Orthorhombic TaW2Cr from first principles

TaW2Cr was modelled from TaW2Mo (Imm2) by replacing Mo by Cr.

How was it computed?
The geometry is from r2SCAN (our DFT code, 500 eV cutoff) under symmetry constraints. Values from the hybrid HSE06 (our DFT code) and PBEsol (our DFT code) follow a separate relaxation.

Computing times, on virtual CPUs of a shared AMD EPYC server
Method | k-points | One run
r2SCAN (our DFT code) | 11×11×11 | 1.8 min on 1 CPU
r2SCAN (GPAW) | 11×11×11 | not given
PBEsol (our DFT code) | 11×11×11 | 61 s on 1 CPU
r2SCAN (our DFT code, second run) | 11×11×11 | 75 s on 1 CPU
HSEsol (our DFT code) | 9×9×9 | 74 s on 4 CPUs
HSE06 (our DFT code) | 9×9×9 | 80 s on 4 CPUs
RPA@r2SCAN (VASP) | n/a | not given
PBEsol+DMFT (w2dynamics) | 12×12×12 | not given
One run is the wall time to compute the 4-atom cell from scratch, at fixed geometry with those k-points, plus any analysis of its bands, orbitals and charges, which differs between methods. The RPA's time for a cell covers about twenty starts of its program, on the primitive cell and several k-meshes, which count as one run. DMFT's k-points and times are for primitive cells, which can have fewer atoms, and one run covers its bands and all the iterations of its loop.

The properties listed below are for a state with no moment on Cr. HSE06 tends to make a metal's bands too wide and its moments too large, so a GGA is often nearer to measurement. The density of states is a broadened average over interpolated bands, and can be 20% or more from the value at the Fermi level itself.

Where are the atoms?
The crystal is orthorhombic (Imm2). Its primitive cell in extended XYZ format, in Å:
4
Lattice="-3.1336 0 0 0 4.449 0 1.5668 -2.2245 -4.3931" pbc="T T T"
Cr 0 2.225 -2.174
Ta -1.567 2.225 -4.359
W -1.567 2.225 -0.047
W -1.567 0 -2.238

What does the calculation predict?
Property | r2SCAN | HSE06 | PBEsol
Formation energy (eV/atom) | 0.074 | 0.252 | 0.013
Volume per atom (Å³) | 15.31 | 15.24 | 15.07
Bulk modulus (GPa) | n/a | n/a | 276
Density of states at E_F (states/eV per atom) | 0.40 | 0.32 | 0.43
Shear modulus (GPa) | n/a | n/a | 121
Debye temperature from elasticity (K) | n/a | n/a | 364

It has no band gap in r2SCAN, and the states at the Fermi level are mainly W d and Cr d. It has none in HSEsol or HSE06 either. Dynamical mean-field theory (PBEsol+DMFT in w2dynamics; U = 4.5 eV and J = 0.7 eV on Cr d) describes the paramagnet at 600 K. Such results depend on U and J. The paramagnet is a Fermi liquid. It has a mass enhancement of 1.1 and no large unscreened d moment.

What is known of its stability?
At 0 K, r2SCAN finds no imaginary vibration at the zone centre. In r2SCAN it is unstable against its elements. The RPA's numerical error is about 5 meV per atom in a crystal with a clear gap and 15 in one without, or at times three times that, so it doesn't resolve smaller differences. Its formation energies count from magnetic elements whose own energies can be 0.1 to 0.2 eV per atom off. In RPA@r2SCAN (VASP), at the r2SCAN geometry, this crystal's formation energy from the elements is 0.016 eV/atom.